Computed properties of BaSrCo3O5 (Amm2)

This crystal was derived from Sr2Cu3O5 (Cmmm) by replacing 50% of the Sr by Ba in an ordered pattern, then replacing Cu by Co.

The DFT code relaxed the cell in PBEsol, with the DFT code's soft PAW datasets, plane waves to 420 eV, Gaussian smearing of 0.1 eV. A copy was also relaxed with the machine-learned potential SevenNet-0 and r2SCAN.

Computing times, on virtual CPUs of a shared AMD EPYC server
Method | k-points | One run
PBEsol | 9×8×8 | 4.1 min on 1 CPU
r2SCAN | 9×8×8 | 2.3 min on 2 CPUs
HSE06 | 9×8×8 | 2.6 min on 16 CPUs
SevenNet-0 | n/a | under 1 s on 1 CPU
One run is the wall time to compute the 10-atom cell from scratch, at fixed geometry with those k-points, plus any analysis of its bands, orbitals and charges, which differs between methods.

PBEsol often misses the gap of magnetic compounds like this one. Bulk BaSrCo3O5 was computed with parallel spins. At its relaxed geometry under PBEsol, the lower of two antiparallel starts ends about 70 meV per magnetic atom higher, and no other order was tried. A review of the runs doubts the band gap, spin moment per atom and formation energy from HSE06, as the run may have ended in a false, metastable or unconverged electronic or spin state.

data_BaSrCo3O5
_symmetry_space_group_name_H-M 'Amm2'
_symmetry_Int_Tables_number 38
_cell_length_a 3.803
_cell_length_b 3.764
_cell_length_c 18.753
_cell_angle_alpha 90
_cell_angle_beta 90
_cell_angle_gamma 90
loop_
_atom_site_label
_atom_site_fract_x
_atom_site_fract_y
_atom_site_fract_z
O1 0.5 0 0.9961
O2 0.5 0 0.2082
O3 0.5 0 0.7951
O4 0.5 0 0.4018
O5 0.5 0 0.598
Co1 0.5 0 0.4991
Co2 0.5 0 0.3057
Co3 0.5 0 0.6962
Ba1 0 0 0.1024
Sr1 0 0 0.8973

At 0 K, PBEsol finds no imaginary vibration at the zone centre, though SevenNet-0 finds it unstable, with imaginary vibration at the zone centre (down to 69i cm⁻¹).

Property | Method and value
Formation energy (eV/atom) | PBEsol gives −1.580
Spin moment per atom (μB) | PBEsol gives 0.41, r2SCAN gives 0.54
Volume per atom (Å³) | PBEsol gives 13.42, SevenNet-0 gives 15.01
Bulk modulus (GPa) | PBEsol gives 115

It has no band gap in PBEsol, and the states at the Fermi level are mainly Co d. PBEsol+DMFT in the program w2dynamics has no result, as its self-consistent loop didn't settle.